Relaxed structures from a DFT study of interstitial Fe in C (Fd-3m)

They can include metastable forms, forms that only their symmetry keeps from distorting, and reference structures, such as a clean host or a free molecule. Many lattices were held, and may come from another functional.

A supercell with the defect (64 C and 1 Fe atoms, charge -2), relaxed in r2SCAN:
65
Lattice="0 0 7.1222 0 -7.1222 0 7.1222 0 0" pbc="T T T"
C 5.659 -4.707 0.224
Fe 5.631 -6.496 0.264
C 2.228 -4.909 0.444
C 0.455 -3.128 0.442
C 3.985 -3.099 0.437
C 0.578 -6.761 0.528
C 2.236 -1.379 0.457
C 5.812 -1.408 0.473
C 3.893 -6.813 0.581
C 1.334 -4.027 1.333
C 4.881 -3.98 1.286
C 3.107 -2.253 1.34
C 3.106 -5.813 1.355
C 6.683 -2.264 1.363
C 4.811 -0.551 1.441
C 1.418 -0.495 1.385
C 6.874 -5.94 1.495
C 0.462 -4.919 2.236
C 4.019 -4.905 2.195
C 2.22 -3.137 2.221
C 5.787 -3.132 2.218
C 0.459 -1.359 2.249
C 2.236 -6.69 2.269
C 5.812 -6.705 2.298
C 3.991 -1.39 2.28
C 1.347 -5.789 3.137
C 4.908 -5.78 3.101
C 3.118 -4.013 3.1
C 6.673 -4.002 3.094
C 1.338 -2.24 3.13
C 4.896 -2.236 3.126
C 3.107 -0.45 3.143
C 6.683 -0.473 3.154
C 0.455 -6.674 4.018
C 3.985 -6.669 3.989
C 2.214 -4.9 3.996
C 5.792 -4.857 3.963
C 0.435 -3.116 4.006
C 4.002 -3.09 3.98
C 2.22 -1.331 4.027
C 5.787 -1.328 4.022
C 6.693 -5.752 4.845
C 4.87 -3.942 4.832
C 3.076 -5.77 4.87
C 1.331 -4.006 4.896
C 3.118 -2.21 4.903
C 6.673 -2.204 4.892
C 1.334 -0.443 4.917
C 4.881 -0.396 4.87
C 5.659 -6.456 5.598
C 3.879 -4.791 5.681
C 5.792 -3.073 5.747
C 2.228 -6.677 5.799
C 0.443 -4.897 5.787
C 2.214 -3.106 5.79
C 0.462 -1.346 5.808
C 4.019 -1.305 5.794
C 4.907 -5.43 6.32
C 6.693 -3.955 6.642
C 1.341 -5.81 6.7
C 3.076 -3.98 6.66
C 1.347 -2.247 6.679
C 4.908 -2.211 6.67
C 3.106 -0.465 6.703
C 6.873 -0.605 6.83

A supercell with the defect (216 C and 1 Fe atoms, charge -2), relaxed in r2SCAN:
217
Lattice="0 0 10.6834 0 -10.6834 0 10.6834 0 0" pbc="T T T"
Fe 9.189 -10.049 0.249
C 9.211 -8.257 0.21
C 4.01 -10.241 0.448
C 2.228 -8.462 0.447
C 5.782 -8.457 0.434
C 0.452 -6.667 0.43
C 4.002 -6.676 0.44
C 7.532 -6.641 0.423
C 2.23 -4.901 0.442
C 5.776 -4.887 0.439
C 9.346 -4.892 0.436
C 4.011 -3.132 0.448
C 7.567 -3.115 0.446
C 5.768 -1.358 0.448
C 0.587 -10.325 0.533
C 0.457 -3.133 0.452
C 2.268 -1.37 0.462
C 9.378 -1.413 0.483
C 7.452 -10.373 0.583
C 3.126 -9.353 1.343
C 6.659 -9.367 1.349
C 1.335 -7.573 1.331
C 4.896 -7.569 1.329
C 8.431 -7.533 1.277
C 3.115 -5.793 1.333
C 6.66 -5.771 1.321
C 10.239 -5.788 1.323
C 1.342 -4.019 1.337
C 4.892 -4.015 1.336
C 8.458 -4.01 1.336
C 6.663 -2.25 1.349
C 3.137 -2.249 1.341
C 4.894 -0.453 1.344
C 10.248 -2.27 1.377
C 8.379 -0.553 1.449
C 1.438 -0.497 1.389
C 10.438 -9.507 1.499
C 5.768 -10.241 2.248
C 0.468 -8.48 2.239
C 4.009 -8.46 2.226
C 7.578 -8.465 2.195
C 2.225 -6.684 2.22
C 5.786 -6.678 2.214
C 9.344 -6.683 2.197
C 0.446 -4.906 2.224
C 4.005 -4.905 2.223
C 7.563 -4.898 2.218
C 2.233 -3.13 2.231
C 5.779 -3.132 2.229
C 4.015 -1.346 2.236
C 2.269 -10.255 2.26
C 9.376 -10.277 2.304
C 9.352 -3.145 2.252
C 0.469 -1.364 2.255
C 7.55 -1.4 2.29
C 4.889 -9.353 3.126
C 8.471 -9.352 3.11
C 1.367 -9.35 3.144
C 3.118 -7.571 3.114
C 6.683 -7.571 3.097
C 10.238 -7.574 3.099
C 1.335 -5.794 3.111
C 4.895 -5.791 3.11
C 8.458 -5.791 3.101
C 3.118 -4.015 3.118
C 6.675 -4.014 3.117
C 10.24 -4.023 3.126
C 1.345 -2.243 3.134
C 4.898 -2.233 3.123
C 3.138 -0.451 3.14
C 6.663 -0.459 3.141
C 8.454 -2.263 3.153
C 10.248 -0.486 3.161
C 0.457 -10.246 4.023
C 4.011 -10.241 4.022
C 7.567 -10.24 4.006
C 2.242 -8.462 4.019
C 5.787 -8.457 3.996
C 9.35 -8.453 3.997
C 0.443 -6.68 3.995
C 4.005 -6.678 3.999
C 7.567 -6.676 3.989
C 2.225 -4.902 4.005
C 5.784 -4.899 4
C 9.348 -4.902 4.002
C 0.449 -3.128 4.018
C 4.006 -3.12 4.01
C 7.566 -3.132 4.022
C 9.352 -1.362 4.035
C 2.233 -1.341 4.02
C 5.779 -1.34 4.022
C 3.12 -9.347 4.904
C 6.673 -9.344 4.887
C 10.241 -9.344 4.893
C 1.337 -7.566 4.889
C 4.893 -7.564 4.886
C 8.457 -7.558 4.879
C 3.114 -5.787 4.892
C 6.674 -5.782 4.883
C 10.238 -5.782 4.884
C 1.337 -4.01 4.9
C 4.895 -4.006 4.896
C 8.455 -4.007 4.897
C 3.118 -2.228 4.905
C 6.675 -2.227 4.904
C 10.24 -2.235 4.913
C 1.341 -0.447 4.909
C 4.892 -0.445 4.905
C 8.458 -0.446 4.9
C 2.23 -10.235 5.791
C 5.776 -10.233 5.777
C 9.346 -10.229 5.781
C 4 -8.454 5.779
C 0.446 -8.449 5.776
C 7.56 -8.444 5.766
C 2.222 -6.674 5.781
C 5.779 -6.668 5.77
C 9.346 -6.656 5.761
C 0.444 -4.893 5.783
C 4.003 -4.893 5.783
C 7.564 -4.882 5.772
C 2.225 -3.115 5.792
C 5.784 -3.111 5.789
C 9.348 -3.112 5.792
C 0.446 -1.334 5.796
C 4.005 -1.333 5.795
C 7.563 -1.328 5.788
C 10.234 -7.537 6.642
C 8.451 -5.754 6.645
C 1.34 -9.344 6.67
C 4.879 -9.338 6.661
C 8.449 -9.326 6.652
C 3.11 -7.562 6.67
C 6.663 -7.549 6.65
C 1.334 -5.781 6.671
C 4.89 -5.778 6.669
C 3.114 -4.002 6.678
C 6.674 -3.993 6.673
C 10.238 -3.994 6.673
C 1.335 -2.22 6.684
C 4.895 -2.22 6.682
C 8.458 -2.211 6.681
C 3.115 -0.443 6.684
C 6.66 -0.431 6.661
C 10.239 -0.433 6.678
C 7.532 -10.217 7.53
C 5.751 -8.444 7.533
C 9.347 -8.403 7.507
C 7.553 -6.623 7.513
C 9.346 -4.871 7.546
C 0.452 -10.224 7.556
C 4.002 -10.233 7.567
C 2.225 -8.453 7.563
C 0.442 -6.664 7.554
C 3.994 -6.667 7.558
C 2.222 -4.891 7.564
C 5.779 -4.88 7.559
C 0.443 -3.105 7.57
C 4.005 -3.109 7.568
C 7.567 -3.099 7.566
C 2.225 -1.33 7.574
C 5.786 -1.324 7.568
C 9.344 -1.308 7.572
C 6.62 -9.316 8.41
C 10.25 -9.3 8.39
C 4.875 -7.552 8.443
C 8.423 -7.481 8.371
C 6.663 -5.76 8.439
C 10.234 -5.752 8.427
C 8.457 -3.988 8.448
C 8.43 -0.386 8.421
C 3.112 -9.346 8.458
C 1.335 -7.564 8.454
C 3.11 -5.78 8.452
C 1.337 -3.999 8.457
C 4.893 -3.995 8.455
C 3.118 -2.224 8.462
C 6.683 -2.207 8.462
C 10.238 -2.209 8.464
C 1.335 -0.44 8.464
C 4.896 -0.439 8.46
C 9.21 -10.004 9.142
C 7.427 -8.331 9.222
C 5.782 -10.228 9.347
C 0.441 -8.452 9.341
C 4 -8.453 9.344
C 2.224 -6.673 9.343
C 5.751 -6.643 9.334
C 9.347 -6.618 9.293
C 0.446 -4.886 9.339
C 4 -4.889 9.345
C 7.561 -4.876 9.335
C 5.787 -3.106 9.347
C 9.349 -3.107 9.344
C 2.228 -10.24 9.353
C 2.241 -3.129 9.352
C 0.47 -1.349 9.369
C 4.009 -1.336 9.35
C 7.579 -1.304 9.355
C 8.455 -8.979 9.867
C 4.893 -9.345 10.236
C 3.112 -7.567 10.237
C 6.621 -7.519 10.207
C 10.25 -7.502 10.19
C 1.34 -5.78 10.234
C 4.879 -5.771 10.229
C 8.449 -5.762 10.216
C 3.121 -4.014 10.237
C 6.673 -3.996 10.234
C 10.241 -4.003 10.235
C 1.367 -2.254 10.24
C 4.89 -2.236 10.244
C 8.472 -2.219 10.243
C 3.126 -0.452 10.244
C 1.341 -9.369 10.259
C 6.659 -0.457 10.259
C 10.441 -0.608 10.4

A supercell with the defect (64 C and 1 Fe atoms, charge -2), relaxed in HSE06 with r2SCAN's correction to the forces for the k-mesh:
65
Lattice="0 0 7.0868 0 -7.0868 0 7.0868 0 0" pbc="T T T"
Fe 5.6 -6.448 0.25
C 5.625 -4.671 0.207
C 2.214 -4.875 0.432
C 0.45 -3.102 0.43
C 3.962 -3.074 0.423
C 2.222 -1.362 0.443
C 0.574 -6.719 0.517
C 5.78 -1.391 0.465
C 3.874 -6.771 0.565
C 3.086 -5.773 1.339
C 1.323 -3.996 1.317
C 4.851 -3.949 1.271
C 3.087 -2.23 1.325
C 6.646 -2.242 1.348
C 1.408 -0.483 1.37
C 4.785 -0.539 1.422
C 6.834 -5.902 1.479
C 2.223 -6.646 2.246
C 0.458 -4.882 2.217
C 3.997 -4.871 2.173
C 2.206 -3.112 2.199
C 5.755 -3.108 2.197
C 0.454 -1.343 2.227
C 5.782 -6.667 2.275
C 3.965 -1.376 2.26
C 1.335 -5.749 3.111
C 4.88 -5.741 3.077
C 3.099 -3.982 3.076
C 6.636 -3.972 3.069
C 1.328 -2.219 3.106
C 4.868 -2.215 3.102
C 6.646 -0.461 3.129
C 3.087 -0.438 3.117
C 5.76 -4.825 3.934
C 3.978 -3.065 3.949
C 0.449 -6.632 3.986
C 3.962 -6.626 3.958
C 2.199 -4.866 3.965
C 0.43 -3.092 3.976
C 2.206 -1.315 3.996
C 5.755 -1.312 3.992
C 3.055 -5.732 4.836
C 6.658 -5.711 4.81
C 4.841 -3.913 4.8
C 4.851 -0.384 4.837
C 1.32 -3.975 4.862
C 3.099 -2.189 4.869
C 6.636 -2.182 4.859
C 1.322 -0.43 4.883
C 5.625 -6.41 5.557
C 3.85 -4.754 5.638
C 0.439 -4.864 5.748
C 2.199 -3.08 5.75
C 5.76 -3.05 5.709
C 2.214 -6.635 5.759
C 0.457 -1.332 5.767
C 3.996 -1.29 5.755
C 4.878 -5.386 6.275
C 3.055 -3.949 6.619
C 6.658 -3.922 6.598
C 1.335 -2.224 6.636
C 4.879 -2.19 6.628
C 1.329 -5.77 6.657
C 3.085 -0.453 6.659
C 6.833 -0.592 6.791

A supercell with the defect (64 C and 1 Fe atoms, charge -2), relaxed in PBEsol with r2SCAN's correction to the forces for the k-mesh:
65
Lattice="0 0 7.1099 0 -7.1099 0 7.1099 0 0" pbc="T T T"
C 5.655 -4.695 0.226
Fe 5.624 -6.489 0.268
C 2.221 -4.888 0.433
C 0.451 -3.111 0.43
C 3.976 -3.085 0.425
C 2.228 -1.366 0.443
C 0.575 -6.733 0.51
C 5.796 -1.396 0.458
C 3.876 -6.789 0.567
C 3.094 -5.787 1.343
C 1.328 -4.004 1.321
C 4.87 -3.963 1.28
C 3.095 -2.238 1.328
C 6.667 -2.246 1.349
C 1.408 -0.482 1.372
C 4.791 -0.54 1.431
C 6.859 -5.908 1.483
C 0.46 -4.892 2.223
C 4.009 -4.885 2.182
C 2.213 -3.12 2.206
C 5.773 -3.115 2.205
C 0.453 -1.345 2.231
C 2.228 -6.666 2.253
C 5.795 -6.681 2.282
C 3.975 -1.379 2.267
C 1.339 -5.766 3.121
C 4.894 -5.759 3.089
C 3.108 -3.994 3.087
C 6.658 -3.982 3.082
C 1.331 -2.224 3.114
C 4.883 -2.222 3.112
C 6.667 -0.459 3.135
C 3.096 -0.439 3.128
C 5.778 -4.841 3.95
C 0.451 -6.653 3.997
C 3.977 -6.648 3.972
C 2.208 -4.881 3.978
C 0.432 -3.102 3.988
C 3.991 -3.077 3.964
C 2.213 -1.319 4.007
C 5.773 -1.318 4.001
C 6.68 -5.731 4.827
C 4.858 -3.929 4.819
C 3.067 -5.751 4.852
C 1.325 -3.988 4.878
C 3.108 -2.197 4.884
C 6.658 -2.192 4.871
C 1.327 -0.431 4.894
C 4.87 -0.39 4.854
C 5.656 -6.449 5.583
C 3.87 -4.775 5.662
C 5.778 -3.063 5.728
C 2.221 -6.656 5.774
C 0.441 -4.879 5.766
C 2.208 -3.091 5.768
C 0.46 -1.336 5.778
C 4.009 -1.296 5.772
C 4.893 -5.421 6.311
C 3.067 -3.962 6.641
C 6.68 -3.937 6.622
C 4.894 -2.199 6.649
C 1.334 -5.786 6.676
C 1.339 -2.231 6.656
C 3.094 -0.452 6.678
C 6.858 -0.593 6.798
